Relaxed structures: Sc2Te3

Films of Sc2Te3 were cut with (10-10) or (11-20) faces. Each has the bulk's composition, and bare surfaces. The in-plane lattice was held at the bulk's, and all atoms relaxed.

The (10-10) surface of Sc2Te3 (R-3), 8.1 Å film, relaxed in HSE06:
40
Lattice="20.4835 0 0 0 7.1703 0 0 0 19.1388" pbc="T T F"
Te 18.364 0.303 6.013
Te 2.004 5.705 6.105
Te 15.44 4.675 6.249
Te 4.977 1.314 6.311
Te 11.762 2.565 6.318
Te 8.752 6.929 6.337
Sc 17.095 2.493 6.896
Sc 3.511 3.651 6.964
Sc 10.06 4.622 7.161
Sc 13.667 3.607 8.146
Sc 17.147 6.211 8.121
Sc 3.189 7.037 8.224
Sc 6.67 0.393 8.3
Sc 10.298 1.075 8.369
Te 15.218 1.229 8.644
Te 1.769 2.326 8.675
Te 18.716 3.866 8.657
Te 5.258 5.022 8.667
Te 8.443 3.19 8.843
Te 12.001 5.877 8.766
Te 18.868 0.395 10.295
Te 15.31 4.879 10.373
Te 5.059 1.259 10.463
Te 12.093 2.356 10.495
Te 1.57 5.733 10.472
Te 8.596 6.89 10.482
Sc 17.014 2.51 10.77
Sc 0.157 3.193 10.839
Sc 3.639 3.718 10.915
Sc 10.165 4.544 11.018
Sc 13.644 7.148 10.993
Sc 17.251 6.134 11.978
Sc 10.217 1.093 12.243
Sc 3.317 7.104 12.175
Te 15.549 1.02 12.821
Te 1.851 2.271 12.828
Te 18.559 3.826 12.802
Te 11.871 6.081 12.89
Te 4.824 5.051 13.033
Te 8.948 3.282 13.126

The (10-10) surface of Sc2Te3 (R-3), 8.1 Å film, relaxed in PBEsol:
40
Lattice="20.1891 0 0 0 7.0411 0 0 0 19.1388" pbc="T T F"
Te 18.259 0.283 6.208
Te 1.832 5.62 6.248
Te 4.844 1.263 6.276
Te 11.647 2.47 6.343
Te 15.241 4.642 6.326
Te 8.633 6.816 6.294
Sc 16.873 2.46 6.943
Sc 3.422 3.576 6.978
Sc 9.951 4.529 7.119
Sc 6.593 0.412 8.226
Sc 13.485 3.537 8.2
Sc 16.934 6.09 8.243
Sc 3.148 6.915 8.284
Sc 10.124 1.057 8.367
Te 15.016 1.183 8.647
Te 5.203 4.91 8.642
Te 1.719 2.294 8.724
Te 18.512 3.774 8.7
Te 11.842 5.803 8.723
Te 8.256 3.156 8.756
Te 18.663 0.364 10.383
Te 5.01 1.226 10.415
Te 15.077 4.759 10.416
Te 8.407 6.788 10.439
Te 11.902 2.338 10.492
Te 1.526 5.652 10.496
Sc 16.795 2.463 10.771
Sc 0.137 3.109 10.913
Sc 3.581 3.647 10.855
Sc 9.985 4.472 10.896
Sc 13.434 7.025 10.939
Sc 16.968 6.032 12.02
Sc 10.046 1.06 12.196
Sc 3.308 6.985 12.161
Te 15.272 1.05 12.796
Te 18.286 3.746 12.845
Te 11.678 5.92 12.813
Te 1.886 2.257 12.863
Te 8.66 3.238 12.931
Te 4.898 4.941 12.891

The (10-10) surface of Sc2Te3 (R-3), 8.1 Å film, relaxed in r2SCAN:
40
Lattice="20.5059 0 0 0 7.188 0 0 0 19.1388" pbc="T T F"
Te 18.423 0.318 6.042
Te 1.967 5.714 6.12
Te 4.974 1.32 6.3
Te 11.799 2.54 6.322
Te 15.454 4.707 6.262
Te 8.754 6.919 6.325
Sc 17.121 2.522 6.886
Sc 3.494 3.648 6.956
Sc 10.092 4.612 7.126
Sc 17.18 6.235 8.136
Sc 13.686 3.614 8.163
Sc 3.183 7.056 8.217
Sc 6.676 0.381 8.288
Sc 10.294 1.06 8.359
Te 15.26 1.245 8.632
Te 18.755 3.885 8.646
Te 5.249 5.031 8.648
Te 1.758 2.322 8.673
Te 12.011 5.89 8.737
Te 8.449 3.193 8.803
Te 18.893 0.401 10.336
Te 15.33 4.892 10.402
Te 5.077 1.272 10.466
Te 12.081 2.349 10.507
Te 1.586 5.751 10.49
Te 8.586 6.897 10.493
Sc 17.047 2.534 10.78
Sc 0.16 3.213 10.851
Sc 3.653 3.726 10.922
Sc 10.161 4.547 11.003
Sc 13.655 7.168 10.976
Sc 17.25 6.169 12.013
Sc 3.341 7.134 12.183
Sc 10.22 1.072 12.253
Te 15.542 1.054 12.817
Te 1.861 2.274 12.838
Te 18.587 3.863 12.814
Te 11.888 6.075 12.877
Te 4.869 5.068 13.019
Te 8.918 3.276 13.097
